Relaxed structures: NS2

Hydrostatic pressure was applied to NS2. The atoms and the lattice relaxed at each pressure.

NS2 (P42nm), relaxed in rev-vdW-DF2 (Quantum ESPRESSO):
{"group": "P4_2nm", "cell": {"a": 11.153, "c": 3.755}, "sites": [["N", "8d", 0.0703, 0.2461, 0.0036], ["S", "4c", 0.1115, 0.1115, 0.0671], ["S", "4c", 0.1749, 0.8251, 0.5076], ["S", "8d", 0.1417, 0.6503, 0.3282]]}

NS2 (P42nm), at 2 GPa, relaxed in r2SCAN+D3(BJ) (VASP):
{"group": "P4_2nm", "cell": {"a": 10.818, "c": 3.591}, "sites": [["N", "8d", 0.0687, 0.2459, 0.0048], ["S", "4c", 0.1095, 0.1095, 0.0725], ["S", "4c", 0.1733, 0.8267, 0.5048], ["S", "8d", 0.1394, 0.6489, 0.3257]]}

NS2 (P42nm), at 2 GPa, relaxed in rev-vdW-DF2 (Quantum ESPRESSO):
{"group": "P4_2nm", "cell": {"a": 10.814, "c": 3.592}, "sites": [["N", "8d", 0.0666, 0.2469, 0.0048], ["S", "4c", 0.1086, 0.1086, 0.0765], ["S", "4c", 0.1727, 0.8273, 0.5146], ["S", "8d", 0.1376, 0.6483, 0.3188]]}

NS2 (P42nm), at 4 GPa, relaxed in r2SCAN+D3(BJ) (VASP):
{"group": "P4_2nm", "cell": {"a": 10.631, "c": 3.498}, "sites": [["N", "8d", 0.0663, 0.2458, 0.0053], ["S", "4c", 0.1074, 0.1074, 0.0778], ["S", "4c", 0.1727, 0.8273, 0.509], ["S", "8d", 0.1377, 0.6474, 0.3204]]}

NS2 (P42nm), at 4 GPa, relaxed in rev-vdW-DF2 (Quantum ESPRESSO):
{"group": "P4_2nm", "cell": {"a": 10.61, "c": 3.497}, "sites": [["N", "8d", 0.064, 0.247, 0.0051], ["S", "4c", 0.1066, 0.1066, 0.0842], ["S", "4c", 0.172, 0.828, 0.5197], ["S", "8d", 0.1355, 0.6468, 0.3121]]}

NS2 (P42nm), at 8 GPa, relaxed in r2SCAN+D3(BJ) (VASP):
{"group": "P4_2nm", "cell": {"a": 10.371, "c": 3.382}, "sites": [["N", "8d", 0.0636, 0.2464, 0.0055], ["S", "4c", 0.1055, 0.1055, 0.0888], ["S", "4c", 0.1713, 0.8287, 0.5145], ["S", "8d", 0.1345, 0.6458, 0.312]]}

NS2 (P42nm), at 8 GPa, relaxed in rev-vdW-DF2 (Quantum ESPRESSO):
{"group": "P4_2nm", "cell": {"a": 10.342, "c": 3.378}, "sites": [["N", "8d", 0.0606, 0.2469, 0.005], ["S", "4c", 0.104, 0.104, 0.0969], ["S", "4c", 0.1713, 0.8287, 0.5265], ["S", "8d", 0.1329, 0.6447, 0.3024]]}
